Relaxed structures: AuAgCl6

Biaxial strain was applied to AuAgCl6 in the (0001) plane. Positive strain is tensile. The atoms and the rest of the lattice relaxed, so that the only stress is the imposed one.

AuAgCl6 (R-3), relaxed in PBEsol (VASP):
{"group": "R-3", "cell": {"a": 6.258, "c": 16.704}, "sites": [["Ag", "3a", 0, 0, 0], ["Au", "3b", 0, 0, 0.5], ["Cl", "18f", 0.0093, 0.3144, 0.5816]]}

AuAgCl6 (R-3), relaxed in PBEsol+D3(BJ)-ATM (our DFT code):
{"group": "R-3", "cell": {"a": 6.031, "c": 16.873}, "sites": [["Ag", "3a", 0, 0, 0], ["Au", "3b", 0, 0, 0.5], ["Cl", "18f", 0.0083, 0.3522, 0.0856]]}

AuAgCl6 (R-3), relaxed in N12 (VASP):
{"group": "R-3", "cell": {"a": 6.449, "c": 16.708}, "sites": [["Ag", "3a", 0, 0, 0], ["Au", "3b", 0, 0, 0.5], ["Cl", "18f", 0.0212, 0.7114, 0.5812]]}

AuAgCl6 (R-3), relaxed in r2SCAN+D3(BJ)-ATM (our DFT code):
{"group": "R-3", "cell": {"a": 6.184, "c": 17.105}, "sites": [["Ag", "3a", 0, 0, 0], ["Au", "3b", 0, 0, 0.5], ["Cl", "18f", 0.0045, 0.3152, 0.4198]]}

AuAgCl6 (R-3), relaxed in LDA (SIESTA):
{"group": "R-3", "cell": {"a": 5.889, "c": 16.973}, "sites": [["Ag", "3a", 0, 0, 0], ["Au", "3b", 0, 0, 0.5], ["Cl", "18f", 0.0119, 0.3629, 0.9145]]}

AuAgCl6 (R-3), -0.5% biaxial strain in the (0001) plane, relaxed in HSE06 (our DFT code):
{"group": "R-3", "cell": {"a": 6.357, "c": 17.286}, "sites": [["Ag", "3a", 0, 0, 0], ["Au", "3b", 0, 0, 0.5], ["Cl", "18f", 0.006, 0.3032, 0.422]]}

AuAgCl6 (R-3), -0.5% biaxial strain in the (0001) plane, relaxed in PBEsol (VASP):
{"group": "R-3", "cell": {"a": 6.226, "c": 16.778}, "sites": [["Ag", "3a", 0, 0, 0], ["Au", "3b", 0, 0, 0.5], ["Cl", "18f", 0.0072, 0.6926, 0.5814]]}

AuAgCl6 (R-3), -0.5% biaxial strain in the (0001) plane, relaxed in r2SCAN (our DFT code):
{"group": "R-3", "cell": {"a": 6.25, "c": 17.152}, "sites": [["Ag", "3a", 0, 0, 0], ["Au", "3b", 0, 0, 0.5], ["Cl", "18f", 0.002, 0.311, 0.5801]]}

AuAgCl6 (R-3), -0.5% biaxial strain in the (0001) plane, relaxed in PBEsol+D3(BJ)-ATM (our DFT code):
{"group": "R-3", "cell": {"a": 6.001, "c": 16.949}, "sites": [["Ag", "3a", 0, 0, 0], ["Au", "3b", 0, 0, 0.5], ["Cl", "18f", 0.0064, 0.6544, 0.0858]]}

AuAgCl6 (R-3), -0.5% biaxial strain in the (0001) plane, relaxed in N12 (VASP):
{"group": "R-3", "cell": {"a": 6.419, "c": 16.766}, "sites": [["Ag", "3a", 0, 0, 0], ["Au", "3b", 0, 0, 0.5], ["Cl", "18f", 0.0187, 0.3099, 0.581]]}

AuAgCl6 (R-3), -0.5% biaxial strain in the (0001) plane, relaxed in r2SCAN+D3(BJ)-ATM (our DFT code):
{"group": "R-3", "cell": {"a": 6.154, "c": 17.182}, "sites": [["Ag", "3a", 0, 0, 0], ["Au", "3b", 0, 0, 0.5], ["Cl", "18f", 0.0063, 0.6892, 0.42]]}

AuAgCl6 (R-3), -0.5% biaxial strain in the (0001) plane, relaxed in LDA (SIESTA):
{"group": "R-3", "cell": {"a": 5.86, "c": 17.066}, "sites": [["Ag", "3a", 0, 0, 0], ["Au", "3b", 0, 0, 0.5], ["Cl", "18f", 0.0133, 0.6495, 0.9144]]}

AuAgCl6 (R-3), -1% biaxial strain in the (0001) plane, relaxed in HSE06 (our DFT code):
{"group": "R-3", "cell": {"a": 6.325, "c": 17.358}, "sites": [["Ag", "3a", 0, 0, 0], ["Au", "3b", 0, 0, 0.5], ["Cl", "18f", 0.0078, 0.3053, 0.4222]]}

AuAgCl6 (R-3), -1% biaxial strain in the (0001) plane, relaxed in PBEsol (VASP):
{"group": "R-3", "cell": {"a": 6.195, "c": 16.851}, "sites": [["Ag", "3a", 0, 0, 0], ["Au", "3b", 0, 0, 0.5], ["Cl", "18f", 0.0051, 0.6904, 0.5812]]}

AuAgCl6 (R-3), -1% biaxial strain in the (0001) plane, relaxed in r2SCAN (our DFT code):
{"group": "R-3", "cell": {"a": 6.219, "c": 17.225}, "sites": [["Ag", "3a", 0, 0, 0], ["Au", "3b", 0, 0, 0.5], ["Cl", "18f", 0.0001, 0.6889, 0.5799]]}

AuAgCl6 (R-3), -1% biaxial strain in the (0001) plane, relaxed in PBEsol+D3(BJ)-ATM (our DFT code):
{"group": "R-3", "cell": {"a": 5.971, "c": 17.028}, "sites": [["Ag", "3a", 0, 0, 0], ["Au", "3b", 0, 0, 0.5], ["Cl", "18f", 0.0046, 0.6527, 0.086]]}

AuAgCl6 (R-3), -1% biaxial strain in the (0001) plane, relaxed in N12 (VASP):
{"group": "R-3", "cell": {"a": 6.387, "c": 16.841}, "sites": [["Ag", "3a", 0, 0, 0], ["Au", "3b", 0, 0, 0.5], ["Cl", "18f", 0.017, 0.3103, 0.5808]]}

AuAgCl6 (R-3), -1% biaxial strain in the (0001) plane, relaxed in r2SCAN+D3(BJ)-ATM (our DFT code):
{"group": "R-3", "cell": {"a": 6.123, "c": 17.252}, "sites": [["Ag", "3a", 0, 0, 0], ["Au", "3b", 0, 0, 0.5], ["Cl", "18f", 0.0079, 0.319, 0.4202]]}

AuAgCl6 (R-3), -1% biaxial strain in the (0001) plane, relaxed in LDA (SIESTA):
{"group": "R-3", "cell": {"a": 5.831, "c": 17.162}, "sites": [["Ag", "3a", 0, 0, 0], ["Au", "3b", 0, 0, 0.5], ["Cl", "18f", 0.0147, 0.3647, 0.9142]]}

AuAgCl6 (R-3), -1.5% biaxial strain in the (0001) plane, relaxed in HSE06 (our DFT code):
{"group": "R-3", "cell": {"a": 6.293, "c": 17.417}, "sites": [["Ag", "3a", 0, 0, 0], ["Au", "3b", 0, 0, 0.5], ["Cl", "18f", 0.009, 0.7018, 0.4223]]}

AuAgCl6 (R-3), -1.5% biaxial strain in the (0001) plane, relaxed in PBEsol (VASP):
{"group": "R-3", "cell": {"a": 6.164, "c": 16.925}, "sites": [["Ag", "3a", 0, 0, 0], ["Au", "3b", 0, 0, 0.5], ["Cl", "18f", 0.003, 0.6881, 0.581]]}

AuAgCl6 (R-3), -1.5% biaxial strain in the (0001) plane, relaxed in r2SCAN (our DFT code):
{"group": "R-3", "cell": {"a": 6.188, "c": 17.294}, "sites": [["Ag", "3a", 0, 0, 0], ["Au", "3b", 0, 0, 0.5], ["Cl", "18f", 0.0019, 0.6887, 0.4202]]}

AuAgCl6 (R-3), -1.5% biaxial strain in the (0001) plane, relaxed in PBEsol+D3(BJ)-ATM (our DFT code):
{"group": "R-3", "cell": {"a": 5.941, "c": 17.108}, "sites": [["Ag", "3a", 0, 0, 0], ["Au", "3b", 0, 0, 0.5], ["Cl", "18f", 0.0028, 0.3517, 0.0861]]}

AuAgCl6 (R-3), -1.5% biaxial strain in the (0001) plane, relaxed in N12 (VASP):
{"group": "R-3", "cell": {"a": 6.354, "c": 16.921}, "sites": [["Ag", "3a", 0, 0, 0], ["Au", "3b", 0, 0, 0.5], ["Cl", "18f", 0.0155, 0.3107, 0.5806]]}

AuAgCl6 (R-3), -1.5% biaxial strain in the (0001) plane, relaxed in r2SCAN+D3(BJ)-ATM (our DFT code):
{"group": "R-3", "cell": {"a": 6.092, "c": 17.332}, "sites": [["Ag", "3a", 0, 0, 0], ["Au", "3b", 0, 0, 0.5], ["Cl", "18f", 0.0094, 0.6887, 0.4203]]}

AuAgCl6 (R-3), -1.5% biaxial strain in the (0001) plane, relaxed in LDA (SIESTA):
{"group": "R-3", "cell": {"a": 5.801, "c": 17.263}, "sites": [["Ag", "3a", 0, 0, 0], ["Au", "3b", 0, 0, 0.5], ["Cl", "18f", 0.0158, 0.6507, 0.9141]]}

AuAgCl6 (R-3), -1.5% biaxial strain in the (0001) plane, other dimensions held, relaxed in HSE06 (our DFT code):
{"group": "R-3", "cell": {"a": 6.293, "c": 17.216}, "sites": [["Ag", "3a", 0, 0, 0], ["Au", "3b", 0, 0, 0.5], ["Cl", "18f", 0.0104, 0.7021, 0.4218]]}

AuAgCl6 (R-3), -1.5% biaxial strain in the (0001) plane, other dimensions held, relaxed in PBEsol (VASP):
{"group": "R-3", "cell": {"a": 6.164, "c": 16.705}, "sites": [["Ag", "3a", 0, 0, 0], ["Au", "3b", 0, 0, 0.5], ["Cl", "18f", 0.0001, 0.6859, 0.5814]]}

AuAgCl6 (R-3), -1.5% biaxial strain in the (0001) plane, other dimensions held, relaxed in r2SCAN (our DFT code):
{"group": "R-3", "cell": {"a": 6.188, "c": 17.08}, "sites": [["Ag", "3a", 0, 0, 0], ["Au", "3b", 0, 0, 0.5], ["Cl", "18f", 0.0041, 0.6892, 0.4198]]}

AuAgCl6 (R-3), -1.5% biaxial strain in the (0001) plane, other dimensions held, relaxed in PBEsol+D3(BJ)-ATM (our DFT code):
{"group": "R-3", "cell": {"a": 5.941, "c": 16.872}, "sites": [["Ag", "3a", 0, 0, 0], ["Au", "3b", 0, 0, 0.5], ["Cl", "18f", 0.0007, 0.3522, 0.0857]]}

AuAgCl6 (R-3), -1.5% biaxial strain in the (0001) plane, other dimensions held, relaxed in N12 (VASP):
{"group": "R-3", "cell": {"a": 6.354, "c": 16.708}, "sites": [["Ag", "3a", 0, 0, 0], ["Au", "3b", 0, 0, 0.5], ["Cl", "18f", 0.0132, 0.3101, 0.5811]]}

AuAgCl6 (R-3), -1.5% biaxial strain in the (0001) plane, other dimensions held, relaxed in r2SCAN+D3(BJ)-ATM (our DFT code):
{"group": "R-3", "cell": {"a": 6.092, "c": 17.102}, "sites": [["Ag", "3a", 0, 0, 0], ["Au", "3b", 0, 0, 0.5], ["Cl", "18f", 0.0109, 0.655, 0.0865]]}

AuAgCl6 (R-3), -1.5% biaxial strain in the (0001) plane, other dimensions held, relaxed in LDA (SIESTA):
{"group": "R-3", "cell": {"a": 5.801, "c": 16.972}, "sites": [["Ag", "3a", 0, 0, 0], ["Au", "3b", 0, 0, 0.5], ["Cl", "18f", 0.0164, 0.701, 0.2477]]}
